Relaxed structures: CH4N2S

In CH4N2S, every S atom was replaced by O, Se or Te. Each began in the structure of CH4N2S, and the atoms and the lattice relaxed within its symmetry.

CH4N2O (P21/c), relaxed in HSE06+D3 (VASP) (doubtful: two programs disagree under rVV10):
{"group": "P2_1/c", "cell": {"a": 3.646, "b": 6.317, "c": 12.387, "beta": 90.21}, "sites": [["C", "4e", 0.0645, 0.1289, 0.1217], ["H", "4e", 0.3327, 0.504, 0.1034], ["H", "4e", 0.3374, 0.0795, 0.3104], ["H", "4e", 0.3397, 0.1746, 0.4382], ["H", "4e", 0.3412, 0.7454, 0.6509], ["N", "4e", 0.0763, 0.2334, 0.5574], ["N", "4e", 0.4992, 0.6289, 0.1269], ["O", "4e", 0.0528, 0.5105, 0.6898]]}

CH4N2O (P21/c), relaxed in rVV10 (our DFT code) (doubtful: two programs disagree under rVV10):
{"group": "P2_1/c", "cell": {"a": 3.615, "b": 6.327, "c": 12.398, "beta": 90.59}, "sites": [["C", "4e", 0.047, 0.1271, 0.1217], ["H", "4e", 0.3281, 0.503, 0.1024], ["H", "4e", 0.3341, 0.0779, 0.3101], ["H", "4e", 0.337, 0.7451, 0.6512], ["H", "4e", 0.3381, 0.1759, 0.4385], ["N", "4e", 0.0588, 0.2339, 0.5568], ["N", "4e", 0.4983, 0.6286, 0.1267], ["O", "4e", 0.0337, 0.5132, 0.6905]]}

CH4N2O (P21/c), relaxed in r2SCAN+D3(BJ) (our DFT code) (doubtful: two programs disagree under rVV10):
{"group": "P2_1/c", "cell": {"a": 3.573, "b": 6.283, "c": 12.306, "beta": 90.46}, "sites": [["C", "4e", 0.0396, 0.1277, 0.122], ["H", "4e", 0.3285, 0.502, 0.1017], ["H", "4e", 0.333, 0.0779, 0.3116], ["H", "4e", 0.3368, 0.1746, 0.4399], ["H", "4e", 0.3374, 0.7465, 0.6497], ["N", "4e", 0.0526, 0.2332, 0.5573], ["N", "4e", 0.4991, 0.6277, 0.1255], ["O", "4e", 0.0243, 0.5125, 0.6901]]}

CH4N2Se (P21/c), relaxed in HSE06+D3 (VASP) (doubtful: two programs disagree under rVV10):
{"group": "P2_1/c", "cell": {"a": 4.342, "b": 7.305, "c": 13.317, "beta": 98.64}, "sites": [["C", "4e", 0.1118, 0.19, 0.1082], ["H", "4e", 0.3075, 0.5507, 0.0853], ["H", "4e", 0.314, 0.7282, 0.6243], ["H", "4e", 0.4011, 0.1264, 0.3283], ["H", "4e", 0.4262, 0.1949, 0.4496], ["N", "4e", 0.1791, 0.1953, 0.5541], ["N", "4e", 0.4467, 0.6623, 0.1076], ["Se", "4e", 0.01, 0.016, 0.1916]]}

CH4N2Se (P21/c), relaxed in rVV10 (our DFT code) (doubtful: two programs disagree under rVV10):
{"group": "P2_1/c", "cell": {"a": 4.259, "b": 7.257, "c": 13.284, "beta": 98.0}, "sites": [["C", "4e", 0.0905, 0.1829, 0.1098], ["H", "4e", 0.3022, 0.5446, 0.0833], ["H", "4e", 0.3105, 0.7323, 0.6253], ["H", "4e", 0.3971, 0.1183, 0.3293], ["H", "4e", 0.4213, 0.1935, 0.4511], ["N", "4e", 0.1573, 0.2006, 0.5543], ["N", "4e", 0.4468, 0.6571, 0.1066], ["Se", "4e", 0.0103, 0.5053, 0.3045]]}

CH4N2Se (P21/c), relaxed in r2SCAN+D3(BJ) (our DFT code) (doubtful: two programs disagree under rVV10):
{"group": "P2_1/c", "cell": {"a": 4.251, "b": 7.271, "c": 13.097, "beta": 98.21}, "sites": [["C", "4e", 0.0897, 0.186, 0.1103], ["H", "4e", 0.3015, 0.5484, 0.0838], ["H", "4e", 0.3109, 0.7302, 0.6242], ["H", "4e", 0.3991, 0.1227, 0.329], ["H", "4e", 0.4239, 0.1938, 0.4518], ["N", "4e", 0.1578, 0.197, 0.5558], ["N", "4e", 0.4457, 0.6598, 0.1064], ["Se", "4e", 0.0129, 0.5096, 0.3059]]}

CH4N2Te (P21/c), relaxed in HSE06+D3 (VASP):
{"group": "P2_1/c", "cell": {"a": 4.659, "b": 7.686, "c": 13.599, "beta": 100.67}, "sites": [["C", "4e", 0.1313, 0.2141, 0.1027], ["H", "4e", 0.2999, 0.563, 0.0772], ["H", "4e", 0.3071, 0.7249, 0.6128], ["H", "4e", 0.4255, 0.1377, 0.3365], ["H", "4e", 0.4504, 0.1969, 0.456], ["N", "4e", 0.2005, 0.1764, 0.5522], ["N", "4e", 0.4303, 0.6698, 0.0989], ["Te", "4e", 0.0141, 0.0248, 0.1896]]}

CH4N2Te (P21/c), relaxed in r2SCAN+D3(BJ) (our DFT code):
{"group": "P2_1/c", "cell": {"a": 4.627, "b": 7.761, "c": 13.011, "beta": 100.98}, "sites": [["C", "4e", 0.1168, 0.2171, 0.1053], ["H", "4e", 0.2882, 0.5691, 0.0755], ["H", "4e", 0.299, 0.7206, 0.6119], ["H", "4e", 0.4294, 0.1426, 0.3363], ["H", "4e", 0.4617, 0.2008, 0.4614], ["N", "4e", 0.1926, 0.171, 0.5563], ["N", "4e", 0.4215, 0.6747, 0.0969], ["Te", "4e", 0.008, 0.5247, 0.3094]]}

CH4N2Se (P21/c), held on the lattice of CH4N2S, relaxed in HSE06+D3 (VASP):
{"group": "P2_1/c", "cell": {"a": 4.103, "b": 7.044, "c": 13.23, "beta": 96.56}, "sites": [["C", "4e", 0.0759, 0.1758, 0.1085], ["H", "4e", 0.3089, 0.5341, 0.0846], ["H", "4e", 0.3187, 0.7404, 0.6283], ["H", "4e", 0.3872, 0.1052, 0.3283], ["H", "4e", 0.4022, 0.1859, 0.4482], ["N", "4e", 0.1393, 0.2061, 0.5517], ["N", "4e", 0.4583, 0.6469, 0.1087], ["Se", "4e", 0.0189, 0.0028, 0.8043]]}

CH4N2Se (P21/c), held on the lattice of CH4N2S, relaxed in rVV10 (our DFT code):
{"group": "P2_1/c", "cell": {"a": 4.063, "b": 7.01, "c": 13.172, "beta": 96.78}, "sites": [["C", "4e", 0.0618, 0.1717, 0.1097], ["H", "4e", 0.3002, 0.5324, 0.0817], ["H", "4e", 0.3109, 0.7402, 0.6281], ["H", "4e", 0.3865, 0.1027, 0.33], ["H", "4e", 0.4061, 0.1889, 0.4508], ["N", "4e", 0.1266, 0.2096, 0.5515], ["N", "4e", 0.4534, 0.6465, 0.1067], ["Se", "4e", 0.0346, 0.0088, 0.8009]]}

CH4N2Se (P21/c), held on the lattice of CH4N2S, relaxed in r2SCAN+D3(BJ) (our DFT code):
{"group": "P2_1/c", "cell": {"a": 4.046, "b": 6.989, "c": 13.082, "beta": 96.69}, "sites": [["C", "4e", 0.0603, 0.1719, 0.1098], ["H", "4e", 0.3034, 0.5315, 0.0825], ["H", "4e", 0.3133, 0.742, 0.6273], ["H", "4e", 0.3858, 0.1032, 0.3298], ["H", "4e", 0.4045, 0.1866, 0.4507], ["N", "4e", 0.1241, 0.2087, 0.5523], ["N", "4e", 0.4555, 0.6452, 0.1068], ["Se", "4e", 0.0354, 0.0077, 0.8022]]}
